La4CuIn3 (Pmm2)

This crystal was modelled from La4NiGa3 (Pmm2) by replacing Ga by In, then replacing Ni by Cu.

r2SCAN: meta-GGA DFT (our DFT code), gave the structure
PBEsol: plane-wave DFT (our DFT code), relaxed for itself
MACE-MPA-0: machine-learned potential, relaxed for itself

Computing times, on virtual CPUs of a shared AMD EPYC server
Method | k-points | One run
r2SCAN (our DFT code) | 8×8×3 | 2.2 min on 1 CPU
PBEsol (our DFT code) | 8×8×3 | 90 s on 1 CPU
r2SCAN+rVV10 (our DFT code) | 8×8×3 | 79 s on 1 CPU
HSE12s (our DFT code) | 7×7×3 | 71 s on 6 CPUs
MACE-MPA-0 | n/a | under 1 s on 1 CPU
One run is the wall time to compute the 8-atom cell from scratch, at fixed geometry with those k-points, plus any analysis of its bands, orbitals and charges, which differs between methods.

The density of states is a broadened average over interpolated bands, and can be 20% or more from the value at the Fermi level itself.

{"space_group": "Pmm2 (No. 25)", "abc_angstrom": [4.596, 4.796, 11.275], "angles": [90, 90, 90], "sites": [["Cu", "1a", 0, 0, 0.2683], ["In", "1b", 0, 0.5, 0.752], ["In", "1c", 0.5, 0, 0.3936], ["In", "1d", 0.5, 0.5, 0.912], ["La", "1a", 0, 0, 0.9998], ["La", "1b", 0, 0.5, 0.4484], ["La", "1c", 0.5, 0, 0.6892], ["La", "1d", 0.5, 0.5, 0.1958]]}

At 0 K, r2SCAN finds no imaginary vibration at the zone centre, though PBEsol finds a vibration that is very soft or unstable.

Property | Method and value
Formation energy (eV/atom) | r2SCAN gives −0.469, PBEsol gives −0.342, MACE-MPA-0 gives −0.361
Volume per atom (Å³) | r2SCAN gives 31.06, PBEsol gives 29.53, MACE-MPA-0 gives 31.24
Bulk modulus (GPa) | MACE-MPA-0 gives 37
Density of states at E_F (states/eV per atom) | r2SCAN gives 0.84, PBEsol gives 1.05
Highest phonon at Γ (cm⁻¹) | r2SCAN gives 161, PBEsol gives 169, MACE-MPA-0 gives 143

It has no band gap in r2SCAN, and the states at the Fermi level are mainly La d and In p. It has none in HSE12s either. PBEsol in the program GPAW has no result, as it didn't converge within the allowed steps.